CsSnSb (C2/m)

The starting structure is a calculated one from the Alexandria database (agm001023533).

How was it computed?
We optimised the atoms and lattice with plane-wave r2SCAN in our DFT code, keeping the symmetry. For comparison we relaxed it with PBEsol (our DFT code) and the machine-learned potential PET-MAD-S 1.6.

Computing times, on virtual CPUs of a shared AMD EPYC server
Method | k-points | One run
r2SCAN (our DFT code) | 9×9×9 | 1.7 min on 2 CPUs
r2SCAN (VASP) | 9×9×9 | not given
PBEsol (our DFT code) | 9×9×9 | 2.2 min on 1 CPU
r2SCAN+SOC (our DFT code) | 9×9×9 | 80 s on 8 CPUs
HSE06 (our DFT code) | 9×9×9 | 62 s on 16 CPUs
PET-MAD-S 1.6 | n/a | under 1 s on 1 CPU
One run is the wall time to compute the 6-atom cell from scratch, at fixed geometry with those k-points, plus any analysis of its bands, orbitals and charges, which differs between methods.

The density of states is a broadened average over interpolated bands, and can be 20% or more from the value at the Fermi level itself.

Where are the atoms?
The crystal is monoclinic (C2/m). Its primitive cell in extended XYZ format, in Å:
6
Lattice="0 -4.4437 0 7.5272 2.2219 0.0946 3.0533 2.2219 7.5655" pbc="T T T"
Sn 8.26 2.222 7.062
Sn 2.32 -2.222 0.598
Sb 3.592 0 2.026
Sb 6.989 0 5.634
Cs 6.955 2.222 2.364
Cs 3.626 -2.222 5.297

What is known of its stability?
At 0 K, PBEsol finds no imaginary vibration at the zone centre.

What does the calculation predict?
Property | r2SCAN | PBEsol | PET-MAD-S 1.6
Formation energy (eV/atom) | −0.440 | −0.353 | −0.466
Volume per atom (Å³) | 41.96 | 39.49 | 42.63
Bulk modulus (GPa) | n/a | 16 | 14
Density of states at E_F (states/eV per atom) | 0.10 | 0.14 | n/a
Shear modulus (GPa) | n/a | 7 | 8
Debye temperature from elasticity (K) | n/a | 116 | 118
Highest phonon at Γ (cm⁻¹) | n/a | 156 | 155

It has no band gap in r2SCAN, and the states at the Fermi level are mainly Sb p and Sn p. It has none in HSE06 either.